Trigonal BaSrCa2O2S2 from first principles

This crystal was modelled from BaSrCd2O2S2 (P3m1) by replacing Cd by Ca.

Our DFT code relaxed the cell in r2SCAN, with our DFT code's soft PAW datasets, plane waves to 500 eV, Gaussian smearing of 0.02 eV. That geometry also served for the hybrid HSE06 (our DFT code). A copy was also relaxed with PBEsol (our DFT code).

Computing times, on virtual CPUs of a shared AMD EPYC server
Method | k-points | One run
r2SCAN (our DFT code) | 7×7×2 | 40 s on 1 CPU
PBEsol (our DFT code) | 7×7×2 | 19 s on 1 CPU
MVS (VASP) | 7×7×2 | not given
LC-ωPBE (VASP) | 4×4×1 | not given
HSE06 (our DFT code) | 4×4×1 | 33 s on 1 CPU
HSE06+BSE (VASP) | 7×7×2 | not given
One run is the wall time to compute the 8-atom cell from scratch, at fixed geometry with those k-points, plus any analysis of its bands, orbitals and charges, which differs between methods. The time of a method with +BSE in its name includes its semilocal bands and screening, but not the run whose gap it borrows.

The formation energy's elemental references include the S8 molecule.

data_BaSrCa2O2S2
_symmetry_space_group_name_H-M 'P3m1'
_symmetry_Int_Tables_number 156
_cell_length_a 4.186
_cell_length_b 4.186
_cell_length_c 12.99
_cell_angle_alpha 90
_cell_angle_beta 90
_cell_angle_gamma 120
loop_
_atom_site_label
_atom_site_fract_x
_atom_site_fract_y
_atom_site_fract_z
O1 0 0 0.4409
O2 0 0 0.9261
S1 0.3333 0.6667 0.6676
S2 0.6667 0.3333 0.1826
Sr1 0.6667 0.3333 0.5058
Ca1 0 0 0.2765
Ca2 0 0 0.7614
Ba1 0.3333 0.6667 0.0033

At 0 K, r2SCAN finds no imaginary vibration at the zone centre.

Property | Method and value
Band gap (eV) | r2SCAN gives 3.68, HSE06 gives 4.34, PBEsol gives 3.15
Formation energy (eV/atom) | r2SCAN gives −2.600, PBEsol gives −2.392
Volume per atom (Å³) | r2SCAN gives 24.64, PBEsol gives 23.87
Mean static permittivity | r2SCAN gives 9.2, PBEsol gives 9.7
Bulk modulus (GPa) | PBEsol gives 55

In r2SCAN the gap is nearly direct; the valence edge is mainly O p and S p. LC-ωPBE typically makes a semiconductor's gap 4.5 eV too wide. The hybrid LC-ωPBE in the program VASP disagrees on the band gap, giving 9.31 eV. Excitons were added by the Bethe-Salpeter equation (HSE06+BSE, in VASP), on r2SCAN bands moved rigidly to the gap of HSE06. The equation's k-mesh and limited bands can put its refractive index 5% off, or 10% near the absorption edge. HSE06's gap is often 1 to 3 eV too narrow in a wide-gap crystal, and about 1 eV in a thin film, which puts the excitons too low by as much, and an index up to 15% too high. In HSE06+BSE, the mean refractive index at 589 nm is 2.14.